Magnetic moments of Na2MnO2F (C2/m)

The starting structure is that of Li2NiO2F (C2/m), with Ni replaced by Mn, and Li replaced by Na.

VASP relaxed the atoms and the lattice in PBE+U, with PBE PAW potentials (O, F, Na_pv, Mn_pv), a 520 eV cutoff, Gaussian smearing of 0.05 eV, U = 3.9 eV on Mn d and 7×4×2 k-points along the computed cell's own vectors. r2SCAN was run once at that geometry, with no U, from the same starting spins. The spins are collinear and spin–orbit coupling is left out, so no moment has an orbital part. An atom's moment is the part within a sphere round it, so the atoms' moments needn't add up to the cell's. In a test, such moments on V to Ni lay typically 0.2 to 0.4 μB from measured ordered moments. In a test, a search of spin orders like the one below ended with antiparallel spins for three in four known antiferromagnets, and with parallel ones for seven in eight ferromagnets.

Computing times, on virtual CPUs of a shared server
Method | k-points | Work | Runs | Total CPU time
PBE+U (VASP) | 7×4×2 | 1 cell of 24 atoms, relaxed | 8 | 4.6 h
r2SCAN (VASP) | 7×4×2 | 1 cell of 24 atoms, fixed geometry | 1 | 91 min
A total includes any relaxation, mostly from another method's geometry, and further runs for band edges, spin states, other properties or references, whose cells and meshes can differ.

The PBE+U formation energy is against the pure elements, each relaxed by the same method but with no U on Mn. It includes the fitted corrections of Wang et al. (2021) that the Materials Project uses: −0.687 eV for each O, −0.462 eV for each F and −1.668 eV for each Mn. In a test on known compounds, such values lay typically 0.05 eV per atom from measured enthalpies, and over 0.18 in one case of ten. It doesn't show whether the crystal is stable against other compounds.

The crystal is monoclinic (C2/m). Its 24-atom cell in JSON:
{"lattice_angstrom": [[2.882, -1.4815, -0.0032], [2.882, 4.4445, -0.0032], [-0.6088, 0.0, 16.3676]], "species": ["O", "O", "O", "O", "O", "O", "O", "O", "F", "F", "F", "F", "Na", "Na", "Na", "Na", "Na", "Na", "Na", "Na", "Mn", "Mn", "Mn", "Mn"], "fractional": [[0.6695, 0.2232, 0.2311], [0.8305, 0.2768, 0.7689], [0.2218, 0.4073, 0.9031], [0.2782, 0.0927, 0.0969], [0.1695, 0.7232, 0.2311], [0.3305, 0.7768, 0.7689], [0.7218, 0.9073, 0.9031], [0.7782, 0.5927, 0.0969], [0.2236, 0.4079, 0.414], [0.2764, 0.0921, 0.586], [0.7236, 0.9079, 0.414], [0.7764, 0.5921, 0.586], [0.75, 0.25, 0.0], [0.75, 0.25, 0.5], [0.3038, 0.4346, 0.672], [0.1962, 0.0654, 0.328], [0.25, 0.75, 0.0], [0.25, 0.75, 0.5], [0.8038, 0.9346, 0.672], [0.6962, 0.5654, 0.328], [0.2239, 0.408, 0.164], [0.2761, 0.092, 0.836], [0.7239, 0.908, 0.164], [0.7761, 0.592, 0.836]]}

Spin moments in μB, in the same order of atoms:
PBE+U: 0.04 0.04 −0.04 −0.04 −0.04 −0.04 0.04 0.04 0.00 0.00 0.00 0.00 0.00 0.00 0.00 0.00 0.00 0.00 0.00 0.00 3.86 3.86 −3.86 −3.86
r2SCAN: 0.05 0.05 −0.05 −0.05 −0.05 −0.05 0.05 0.05 0.00 0.00 0.00 0.00 0.00 0.00 0.00 0.00 0.00 0.00 0.00 0.00 3.72 3.72 −3.72 −3.72

Net spin moment of the 24-atom cell: PBE+U gives 0.00 μB, r2SCAN gives 0.00 μB
Formation energy: PBE+U gives −2.327 eV/atom
Volume: PBE+U gives 11.65 Å³ per atom

In PBE+U the state given has antiparallel spins that cancel, and a gap at the computed k-points. Its spins started with sizes of 5 μB on Mn. The cell was doubled to hold this order. The crystal was first relaxed from a start with parallel spins, and two other patterns of signs were then tried at that geometry. The lower lay 33 meV per atom of Mn below the first state, so it was relaxed in its turn and is the one given. The first had parallel spins, with a net moment of 16.00 μB for this cell. An order that wasn't tried may lie lower. The relaxation kept the symmetry of the atoms and their starting spins. Any distortions of under 0.02 Å were then averaged out.